Relaxed structures: NiWP2

In NiWP2, every P atom was replaced by As or Sb. Each began in the structure of NiWP2, and the atoms and the lattice relaxed within its symmetry.

NiWP2 (P63/mmc), relaxed in r2SCAN (our DFT code):
{"group": "P6_3/mmc", "cell": {"a": 3.334, "c": 11.161}, "sites": [["Ni", "2a", 0, 0, 0], ["P", "4f", "1/3", "2/3", 0.1128], ["W", "2b", 0, 0, 0.25]]}

NiWP2 (P63/mmc), relaxed in PBEsol (our DFT code):
{"group": "P6_3/mmc", "cell": {"a": 3.316, "c": 11.086}, "sites": [["Ni", "2a", 0, 0, 0], ["P", "4f", "1/3", "2/3", 0.1115], ["W", "2b", 0, 0, 0.25]]}

NiWP2 (P63/mmc), relaxed in LDA (VASP):
{"group": "P6_3/mmc", "cell": {"a": 3.303, "c": 11.028}, "sites": [["Ni", "2a", 0, 0, 0], ["P", "4f", "1/3", "2/3", 0.1109], ["W", "2b", 0, 0, 0.25]]}

NiWP2 (P63/mmc), relaxed in mBEEF (VASP):
{"group": "P6_3/mmc", "cell": {"a": 3.315, "c": 11.065}, "sites": [["Ni", "2a", 0, 0, 0], ["P", "4f", "1/3", "2/3", 0.113], ["W", "2b", 0, 0, 0.25]]}

NiWP2 (P63/mmc), relaxed in r2SCAN+rVV10 (our DFT code):
{"group": "P6_3/mmc", "cell": {"a": 3.325, "c": 11.139}, "sites": [["Ni", "2a", 0, 0, 0], ["P", "4f", "1/3", "2/3", 0.1125], ["W", "2b", 0, 0, 0.25]]}

NiWP2 (P63/mmc), relaxed in HSE12s (our DFT code):
{"group": "P6_3/mmc", "cell": {"a": 3.288, "c": 11.244}, "sites": [["Ni", "2a", 0, 0, 0], ["P", "4f", "1/3", "2/3", 0.1134], ["W", "2b", 0, 0, 0.25]]}

NiWP2 (P63/mmc), relaxed in HSE06 (our DFT code):
{"group": "P6_3/mmc", "cell": {"a": 3.3, "c": 11.227}, "sites": [["Ni", "2a", 0, 0, 0], ["P", "4f", "1/3", "2/3", 0.1131], ["W", "2b", 0, 0, 0.25]]}

NiWAs2 (P63/mmc), relaxed in PBEsol (our DFT code):
{"group": "P6_3/mmc", "cell": {"a": 3.462, "c": 11.512}, "sites": [["As", "4f", "1/3", "2/3", 0.1121], ["Ni", "2a", 0, 0, 0], ["W", "2b", 0, 0, 0.25]]}

NiWAs2 (P63/mmc), relaxed in LDA (VASP):
{"group": "P6_3/mmc", "cell": {"a": 3.444, "c": 11.443}, "sites": [["As", "4f", "1/3", "2/3", 0.1117], ["Ni", "2a", 0, 0, 0], ["W", "2b", 0, 0, 0.25]]}

NiWAs2 (P63/mmc), relaxed in mBEEF (VASP):
{"group": "P6_3/mmc", "cell": {"a": 3.445, "c": 11.455}, "sites": [["As", "4f", "1/3", "2/3", 0.1125], ["Ni", "2a", 0, 0, 0], ["W", "2b", 0, 0, 0.25]]}

NiWAs2 (P63/mmc), relaxed in r2SCAN+rVV10 (our DFT code):
{"group": "P6_3/mmc", "cell": {"a": 3.467, "c": 11.573}, "sites": [["As", "4f", "1/3", "2/3", 0.113], ["Ni", "2a", 0, 0, 0], ["W", "2b", 0, 0, 0.25]]}

NiWAs2 (P63/mmc), relaxed in HSE06 (our DFT code):
{"group": "P6_3/mmc", "cell": {"a": 3.44, "c": 11.684}, "sites": [["As", "4f", "1/3", "2/3", 0.1136], ["Ni", "2a", 0, 0, 0], ["W", "2b", 0, 0, 0.25]]}

NiWSb2 (P63/mmc), relaxed in PBEsol (our DFT code):
{"group": "P6_3/mmc", "cell": {"a": 3.763, "c": 11.991}, "sites": [["Ni", "2a", 0, 0, 0], ["Sb", "4f", "1/3", "2/3", 0.1109], ["W", "2b", 0, 0, 0.25]]}

NiWSb2 (P63/mmc), relaxed in LDA (VASP):
{"group": "P6_3/mmc", "cell": {"a": 3.738, "c": 11.935}, "sites": [["Ni", "2a", 0, 0, 0], ["Sb", "4f", "1/3", "2/3", 0.1106], ["W", "2b", 0, 0, 0.25]]}

NiWSb2 (P63/mmc), relaxed in mBEEF (VASP):
{"group": "P6_3/mmc", "cell": {"a": 3.743, "c": 11.94}, "sites": [["Ni", "2a", 0, 0, 0], ["Sb", "4f", "1/3", "2/3", 0.1113], ["W", "2b", 0, 0, 0.25]]}

NiWSb2 (P63/mmc), relaxed in r2SCAN+rVV10 (our DFT code):
{"group": "P6_3/mmc", "cell": {"a": 3.77, "c": 12.041}, "sites": [["Ni", "2a", 0, 0, 0], ["Sb", "4f", "1/3", "2/3", 0.1112], ["W", "2b", 0, 0, 0.25]]}

NiWSb2 (P63/mmc), relaxed in HSE12s (our DFT code):
{"group": "P6_3/mmc", "cell": {"a": 3.711, "c": 12.239}, "sites": [["Ni", "2a", 0, 0, 0], ["Sb", "4f", "1/3", "2/3", 0.1115], ["W", "2b", 0, 0, 0.25]]}

NiWSb2 (P63/mmc), relaxed in HSE06 (our DFT code):
{"group": "P6_3/mmc", "cell": {"a": 3.737, "c": 12.161}, "sites": [["Ni", "2a", 0, 0, 0], ["Sb", "4f", "1/3", "2/3", 0.1114], ["W", "2b", 0, 0, 0.25]]}

NiWAs2 (P63/mmc), held on the lattice of NiWP2, relaxed in r2SCAN (our DFT code):
{"group": "P6_3/mmc", "cell": {"a": 3.333, "c": 11.161}, "sites": [["As", "4f", "1/3", "2/3", 0.1101], ["Ni", "2a", 0, 0, 0], ["W", "2b", 0, 0, 0.25]]}

NiWAs2 (P63/mmc), held on the lattice of NiWP2, relaxed in PBEsol (our DFT code):
{"group": "P6_3/mmc", "cell": {"a": 3.316, "c": 11.086}, "sites": [["As", "4f", "1/3", "2/3", 0.1093], ["Ni", "2a", 0, 0, 0], ["W", "2b", 0, 0, 0.25]]}

NiWAs2 (P63/mmc), held on the lattice of NiWP2, relaxed in LDA (VASP):
{"group": "P6_3/mmc", "cell": {"a": 3.303, "c": 11.027}, "sites": [["As", "4f", "1/3", "2/3", 0.1089], ["Ni", "2a", 0, 0, 0], ["W", "2b", 0, 0, 0.25]]}

NiWAs2 (P63/mmc), held on the lattice of NiWP2, relaxed in mBEEF (VASP):
{"group": "P6_3/mmc", "cell": {"a": 3.315, "c": 11.065}, "sites": [["As", "4f", "1/3", "2/3", 0.1095], ["Ni", "2a", 0, 0, 0], ["W", "2b", 0, 0, 0.25]]}

NiWAs2 (P63/mmc), held on the lattice of NiWP2, relaxed in r2SCAN+rVV10 (our DFT code):
{"group": "P6_3/mmc", "cell": {"a": 3.325, "c": 11.139}, "sites": [["As", "4f", "1/3", "2/3", 0.1099], ["Ni", "2a", 0, 0, 0], ["W", "2b", 0, 0, 0.25]]}

NiWAs2 (P63/mmc), held on the lattice of NiWP2, relaxed in HSE06 (our DFT code):
{"group": "P6_3/mmc", "cell": {"a": 3.3, "c": 11.227}, "sites": [["As", "4f", "1/3", "2/3", 0.1101], ["Ni", "2a", 0, 0, 0], ["W", "2b", 0, 0, 0.25]]}
